Computed properties of Li2TaVSe6 (R3)

This crystal was modelled from Li2TaNbO6 (R3; itself made from LiNbO3 by substitution) by replacing Nb by V, then replacing O by Se.

How was it computed?
PBEsol: plane-wave DFT (VASP), gave the structure
PET-OMAD-S: machine-learned potential, relaxed for itself
r2SCAN: meta-GGA DFT (VASP), at the PBEsol geometry

Computing times, on virtual CPUs of a shared server
Method | k-points | One run
PBEsol (VASP) | 5×5×5 | 4.5 min on 1 CPU
r2SCAN (VASP) | 5×5×5 | 4.5 min on 2 CPUs
PET-OMAD-S | n/a | under 1 s on 1 CPU
One run is the wall time to compute the 10-atom cell from scratch, at fixed geometry with those k-points, plus any analysis of its bands, orbitals and charges, which differs between methods.

Where are the atoms?
data_Li2TaVSe6
_symmetry_space_group_name_H-M 'R3'
_symmetry_Int_Tables_number 146
_cell_length_a 6.457
_cell_length_b 6.457
_cell_length_c 16.889
_cell_angle_alpha 90
_cell_angle_beta 90
_cell_angle_gamma 120
loop_
_atom_site_label
_atom_site_fract_x
_atom_site_fract_y
_atom_site_fract_z
Li1 0 0 0.2973
Li2 0 0 0.7968
Se1 0.0199 0.3215 0.0667
Se2 0.6392 0.0019 0.2363
V1 0 0 0.9687
Ta1 0 0 0.4717

What does the calculation predict?
Property | Method and value
Band gap (eV) | PBEsol gives 0.29, r2SCAN gives 0.41
Formation energy (eV/atom) | PBEsol gives −0.707
Volume per atom (Å³) | PBEsol gives 20.32, PET-OMAD-S gives 20.31
Bulk modulus (GPa) | PET-OMAD-S gives 44

What is known of its stability?
At 0 K, PET-OMAD-S finds no imaginary vibration in a supercell of 80 atoms.